Crystal record: EuNiCu2 (R3m)

This crystal was derived from BaNiCu2 (R3m) by replacing Ba by Eu.

How was it computed?
VASP relaxed the cell in PBEsol, with PBE PAW potentials (Ni, Cu, Eu), a 520 eV cutoff, Gaussian smearing of 0.1 eV. That geometry also served for the hybrid HSE06 (VASP). A copy was also relaxed with the machine-learned potential PET-OMat-S and r2SCAN (VASP).

Computing times, on virtual CPUs of a shared Intel Xeon server
Method | k-points | One run
PBEsol (VASP) | 10×10×10 | 4.6 min on 8 CPUs
r2SCAN (VASP) | 10×10×10 | 9.2 min on 16 CPUs
TASK (VASP) | 10×10×10 | 27 min on 8 CPUs
HSE06 (VASP) | 8×8×8 | 32 min on 16 CPUs
PET-OMat-S | n/a | under 1 s on 1 CPU
One run is the wall time to compute the 4-atom cell from scratch, at fixed geometry with those k-points, plus any analysis of its bands, orbitals and charges, which differs between methods. HSE06 (VASP) takes its exact exchange from every second k-point along each axis.

PBEsol: Without U the 4f levels lie too near the Fermi level. HSE06: An open 4f shell can settle in one of several states. r2SCAN: Without U the 4f levels lie too near the Fermi level. The Fermi velocity is from interpolated bands, which at times puts it 10 to 20% too low. HSE06 tends to make a metal's bands too wide and its moments too large, so a GGA is often nearer to measurement. The density of states is a broadened average over interpolated bands, and can be 20% or more from the value at the Fermi level itself. The spins were started parallel, and another order may lie lower.

Where are the atoms?
The crystal is trigonal, R3m (No. 160, hexagonal axes), with a = 4.084 Å, c = 14.301 Å. Its sites are Ni 3a (0, 0, 0.1943); Cu 3a (0, 0, 0.5046), 3a (0, 0, 0.8042); Eu 3a (0, 0, 0.9995).

What does the calculation predict?
Formation energy (eV/atom): PBEsol gives −0.108, PET-OMat-S gives −0.120, r2SCAN gives −0.105
Spin moment per atom (μB): PBEsol gives 1.74, HSE06 gives 1.77, r2SCAN gives 1.76
Volume per atom (Å³): PBEsol gives 17.21, PET-OMat-S gives 18.27, r2SCAN gives 17.88
Bulk modulus (GPa): PET-OMat-S gives 64
Density of states at E_F (states/eV per atom): PBEsol gives 2.52, HSE06 gives 0.30, r2SCAN gives 1.85
Mean Fermi velocity (10⁵ m/s): PBEsol gives 1.0, r2SCAN gives 1.3

It has no band gap in PBEsol, and the states at the Fermi level are mainly Eu f. It has none in HSE06 either.

What is known of its stability?
At 0 K, PET-OMat-S finds no imaginary vibration in a supercell of 32 atoms.